Relaxed structures: MgZnGa

In MgZnGa, every Ga atom was replaced by Al, Si or Ge. Each began in the structure of MgZnGa, and the atoms and the lattice relaxed within its symmetry.

MgZnGa (F-43m), relaxed in PBEsol (our DFT code):
{"group": "F-43m", "cell": {"a": 6.072}, "sites": [["Ga", "4b", 0, 0, 0.5], ["Mg", "4a", 0, 0, 0], ["Zn", "4c", 0.25, 0.25, 0.25]]}

MgZnGa (F-43m), relaxed in AM05 (VASP):
{"group": "F-43m", "cell": {"a": 6.08}, "sites": [["Ga", "4b", 0, 0, 0.5], ["Mg", "4a", 0, 0, 0], ["Zn", "4c", 0.25, 0.25, 0.25]]}

MgZnGa (F-43m), relaxed in GAM (VASP):
{"group": "F-43m", "cell": {"a": 6.313}, "sites": [["Ga", "4b", 0, 0, 0.5], ["Mg", "4a", 0, 0, 0], ["Zn", "4c", 0.25, 0.25, 0.25]]}

MgZnGa (F-43m), relaxed in r2SCAN+rVV10 (VASP):
{"group": "F-43m", "cell": {"a": 6.059}, "sites": [["Ga", "4b", 0, 0, 0.5], ["Mg", "4a", 0, 0, 0], ["Zn", "4c", 0.25, 0.25, 0.25]]}

MgZnGa (F-43m), relaxed in HSE06 (our DFT code):
{"group": "F-43m", "cell": {"a": 6.153}, "sites": [["Ga", "4b", 0, 0, 0.5], ["Mg", "4a", 0, 0, 0], ["Zn", "4c", 0.25, 0.25, 0.25]]}

MgZnAl (F-43m), relaxed in PBEsol (our DFT code):
{"group": "F-43m", "cell": {"a": 6.114}, "sites": [["Al", "4b", 0, 0, 0.5], ["Mg", "4a", 0, 0, 0], ["Zn", "4c", 0.25, 0.25, 0.25]]}

MgZnAl (F-43m), relaxed in AM05 (VASP):
{"group": "F-43m", "cell": {"a": 6.119}, "sites": [["Al", "4b", 0, 0, 0.5], ["Mg", "4a", 0, 0, 0], ["Zn", "4c", 0.25, 0.25, 0.25]]}

MgZnAl (F-43m), relaxed in GAM (VASP):
{"group": "F-43m", "cell": {"a": 6.18}, "sites": [["Al", "4b", 0, 0, 0.5], ["Mg", "4a", 0, 0, 0], ["Zn", "4c", 0.25, 0.25, 0.25]]}

MgZnAl (F-43m), relaxed in r2SCAN+rVV10 (VASP):
{"group": "F-43m", "cell": {"a": 6.109}, "sites": [["Al", "4b", 0, 0, 0.5], ["Mg", "4a", 0, 0, 0], ["Zn", "4c", 0.25, 0.25, 0.25]]}

MgZnAl (F-43m), relaxed in HSE06 (our DFT code):
{"group": "F-43m", "cell": {"a": 6.182}, "sites": [["Al", "4b", 0, 0, 0.5], ["Mg", "4a", 0, 0, 0], ["Zn", "4c", 0.25, 0.25, 0.25]]}

MgZnSi (F-43m), relaxed in PBEsol (our DFT code):
{"group": "F-43m", "cell": {"a": 5.948}, "sites": [["Mg", "4a", 0, 0, 0], ["Si", "4b", 0, 0, 0.5], ["Zn", "4c", 0.25, 0.25, 0.25]]}

MgZnSi (F-43m), relaxed in AM05 (VASP):
{"group": "F-43m", "cell": {"a": 5.949}, "sites": [["Mg", "4a", 0, 0, 0], ["Si", "4b", 0, 0, 0.5], ["Zn", "4c", 0.25, 0.25, 0.25]]}

MgZnSi (F-43m), relaxed in GAM (VASP):
{"group": "F-43m", "cell": {"a": 5.968}, "sites": [["Mg", "4a", 0, 0, 0], ["Si", "4b", 0, 0, 0.5], ["Zn", "4c", 0.25, 0.25, 0.25]]}

MgZnSi (F-43m), relaxed in r2SCAN+rVV10 (VASP):
{"group": "F-43m", "cell": {"a": 5.938}, "sites": [["Mg", "4a", 0, 0, 0], ["Si", "4b", 0, 0, 0.5], ["Zn", "4c", 0.25, 0.25, 0.25]]}

MgZnSi (F-43m), relaxed in HSE06 (our DFT code):
{"group": "F-43m", "cell": {"a": 5.994}, "sites": [["Mg", "4a", 0, 0, 0], ["Si", "4b", 0, 0, 0.5], ["Zn", "4c", 0.25, 0.25, 0.25]]}

MgZnGe (F-43m), relaxed in PBEsol (our DFT code):
{"group": "F-43m", "cell": {"a": 6.054}, "sites": [["Ge", "4b", 0, 0, 0.5], ["Mg", "4a", 0, 0, 0], ["Zn", "4c", 0.25, 0.25, 0.25]]}

MgZnGe (F-43m), relaxed in AM05 (VASP):
{"group": "F-43m", "cell": {"a": 6.064}, "sites": [["Ge", "4b", 0, 0, 0.5], ["Mg", "4a", 0, 0, 0], ["Zn", "4c", 0.25, 0.25, 0.25]]}

MgZnGe (F-43m), relaxed in GAM (VASP):
{"group": "F-43m", "cell": {"a": 6.277}, "sites": [["Ge", "4b", 0, 0, 0.5], ["Mg", "4a", 0, 0, 0], ["Zn", "4c", 0.25, 0.25, 0.25]]}

MgZnGe (F-43m), relaxed in r2SCAN+rVV10 (VASP):
{"group": "F-43m", "cell": {"a": 6.031}, "sites": [["Ge", "4b", 0, 0, 0.5], ["Mg", "4a", 0, 0, 0], ["Zn", "4c", 0.25, 0.25, 0.25]]}

MgZnGe (F-43m), relaxed in HSE06 (our DFT code):
{"group": "F-43m", "cell": {"a": 6.097}, "sites": [["Ge", "4b", 0, 0, 0.5], ["Mg", "4a", 0, 0, 0], ["Zn", "4c", 0.25, 0.25, 0.25]]}

MgZnSi (F-43m), held on the lattice of MgZnGa, relaxed in r2SCAN (our DFT code):
{"group": "F-43m", "cell": {"a": 6.083}, "sites": [["Mg", "4a", 0, 0, 0], ["Si", "4b", 0, 0, 0.5], ["Zn", "4c", 0.25, 0.25, 0.25]]}

MgZnSi (F-43m), held on the lattice of MgZnGa, relaxed in PBEsol (our DFT code):
{"group": "F-43m", "cell": {"a": 6.072}, "sites": [["Mg", "4a", 0, 0, 0], ["Si", "4b", 0, 0, 0.5], ["Zn", "4c", 0.25, 0.25, 0.25]]}

MgZnSi (F-43m), held on the lattice of MgZnGa, relaxed in AM05 (VASP):
{"group": "F-43m", "cell": {"a": 6.079}, "sites": [["Mg", "4a", 0, 0, 0], ["Si", "4b", 0, 0, 0.5], ["Zn", "4c", 0.25, 0.25, 0.25]]}

MgZnSi (F-43m), held on the lattice of MgZnGa, relaxed in GAM (VASP):
{"group": "F-43m", "cell": {"a": 6.313}, "sites": [["Mg", "4a", 0, 0, 0], ["Si", "4b", 0, 0, 0.5], ["Zn", "4c", 0.25, 0.25, 0.25]]}

MgZnSi (F-43m), held on the lattice of MgZnGa, relaxed in r2SCAN+rVV10 (VASP):
{"group": "F-43m", "cell": {"a": 6.059}, "sites": [["Mg", "4a", 0, 0, 0], ["Si", "4b", 0, 0, 0.5], ["Zn", "4c", 0.25, 0.25, 0.25]]}

MgZnSi (F-43m), held on the lattice of MgZnGa, relaxed in HSE06 (our DFT code):
{"group": "F-43m", "cell": {"a": 6.153}, "sites": [["Mg", "4a", 0, 0, 0], ["Si", "4b", 0, 0, 0.5], ["Zn", "4c", 0.25, 0.25, 0.25]]}
